Crystal record: Co16GeP5 (P-1)

The starting structure is that of Ni16GeP5 (P-1), with Ni replaced by Co.

Method
VASP relaxed the atoms and the lattice in PBE, with PBE PAW potentials (P, Co, Ge_d), a 520 eV cutoff, Gaussian smearing of 0.1 eV and 5×5×4 k-points along the computed cell's own vectors. The spins are collinear and spin–orbit coupling is left out, so no moment has an orbital part. An atom's moment is the part within a sphere round it, so the atoms' moments needn't add up to the cell's. In a test, such moments on V to Ni lay typically 0.2 to 0.4 μB from measured ordered moments.

Computing times, on virtual CPUs of a shared server
Method | k-points | Work | Runs | Total CPU time
PBE (VASP) | 5×5×4 | 1 cell of 22 atoms, relaxed | 3 | 4.9 h
A total includes any relaxation, mostly from another method's geometry, and further runs for band edges, spin states, other properties or references, whose cells and meshes can differ.

The PBE formation energy is against the pure elements, each relaxed by the same method, and has no fitted corrections. In a test on known compounds, such values lay typically 0.05 eV per atom from measured enthalpies, and over 0.18 in one case of ten. It doesn't show whether the crystal is stable against other compounds.

Structure
The crystal is triclinic (P-1). Its 22-atom cell in JSON:
{"lattice_angstrom": [[6.5914, 0.007, 0.0457], [-3.2567, 5.7374, -0.0126], [-1.4277, -1.9565, 6.2373]], "species": ["P", "P", "P", "P", "P", "Co", "Co", "Co", "Co", "Co", "Co", "Co", "Co", "Co", "Co", "Co", "Co", "Co", "Co", "Co", "Co", "Ge"], "fractional": [[0.172, 0.332, 0.0241], [0.828, 0.668, 0.9759], [0.3262, 0.1716, 0.5009], [0.6738, 0.8284, 0.4991], [0.5, 0.0, 0.0], [0.2755, 0.6573, 0.2857], [0.7245, 0.3427, 0.7143], [0.5855, 0.7327, 0.1025], [0.4145, 0.2673, 0.8975], [0.5434, 0.4357, 0.3243], [0.4566, 0.5643, 0.6757], [0.6176, 0.0873, 0.3576], [0.3824, 0.9127, 0.6424], [0.2104, 0.994, 0.1177], [0.7896, 0.006, 0.8823], [0.0202, 0.1857, 0.2765], [0.9798, 0.8143, 0.7235], [0.8266, 0.3815, 0.1089], [0.1734, 0.6185, 0.8911], [0.0286, 0.192, 0.6458], [0.9714, 0.808, 0.3542], [0.0, 0.5, 0.5]]}

Spin moments in μB, in the same order of atoms:
PBE: −0.02 −0.02 −0.01 −0.01 −0.03 1.14 1.14 0.60 0.60 1.17 1.17 0.79 0.79 0.65 0.65 1.10 1.10 0.79 0.79 0.61 0.61 −0.04

Results
Property | Method and value
Net spin moment of the 22-atom cell | PBE gives 13.21 μB
Formation energy | PBE gives −0.336 eV/atom
Volume | PBE gives 10.75 Å³ per atom

In PBE the state given has parallel spins, and no gap or one of under 0.1 eV. Its spins started with sizes of 2.5 μB on Co. The crystal was relaxed from a start with parallel spins. No other order was tried, so the true one is left open. The relaxation kept the symmetry of the atoms and their starting spins. Any distortions of under 0.02 Å were then averaged out.